Relaxed structures: MgZn5O6

The amount of N in MgZn5O6 was varied, by putting it in place of one O atom (site 5 of 6) in cells of 24 and 12 atoms. In each cell the atoms and the lattice relaxed.

N substituting for O (site 5 of 6) in MgZn5O6 (Cm), 8.33% N, spin-polarized, relaxed in PBE (VASP):
24
Lattice="0.0051 -3.2856 5.2836 -0.0054 -3.2845 -5.283 8.5421 1.643 0.0083" pbc="T T T"
O 6.642 -1.65 -3.287
O 3.775 -3.286 -3.249
Mg 1.881 -3.29 -2.634
Zn 7.602 -3.284 -2.604
Zn 4.747 -1.64 -2.642
O 4.738 -4.938 -0.623
O 1.907 -3.288 -0.632
N 7.599 -3.285 -0.629
O 4.738 -1.634 -0.624
O 7.58 0 -0.638
Zn 0.908 -4.927 0.014
Zn 6.657 -4.892 -0.021
Zn 3.799 -3.286 0.015
Zn 6.657 -1.677 -0.022
Zn 0.944 -1.643 0.005
Zn 3.789 0 0.027
O 0.98 -4.928 2.041
O 3.783 -3.284 2.026
O 0.968 -1.642 2.009
O 6.65 -1.633 1.995
Mg 1.89 -3.279 2.645
Zn 7.606 -3.285 2.624
Zn 4.756 -1.644 2.643
O 1.909 -3.282 4.649

N substituting for O (site 5 of 6) in MgZn5O6 (Cm), 16.7% N, spin-polarized, relaxed in PBE (VASP):
12
Lattice="0 3.243 0 0.0112 0 5.3232 8.5628 -1.6215 0.0182" pbc="T T T"
Zn 3.797 0 0.043
Zn 0.902 1.621 0.009
O 3.789 0 2.05
O 0.976 1.621 2.027
O 6.657 1.621 1.994
Mg 1.896 0 2.677
Zn 7.63 0 2.7
Zn 4.78 1.621 2.679
O 1.938 0 4.688
N 7.629 0 4.673
O 4.766 1.621 4.699
Zn 6.688 1.621 5.31
